Relaxed structures: RuNi

In RuNi, every Ru atom was replaced by Al, Ag or Ir. Each began in the structure of RuNi, and the atoms and the lattice relaxed within its symmetry.

AgNi (P-3m1), held on the lattice of RuNi, spin-polarized, relaxed in PBEsol (VASP):
{"group": "P-3m1", "cell": {"a": 2.634, "c": 8.046}, "sites": [["Ag", "2d", "1/3", "2/3", 0.1409], ["Ni", "2d", "1/3", "2/3", 0.606]]}
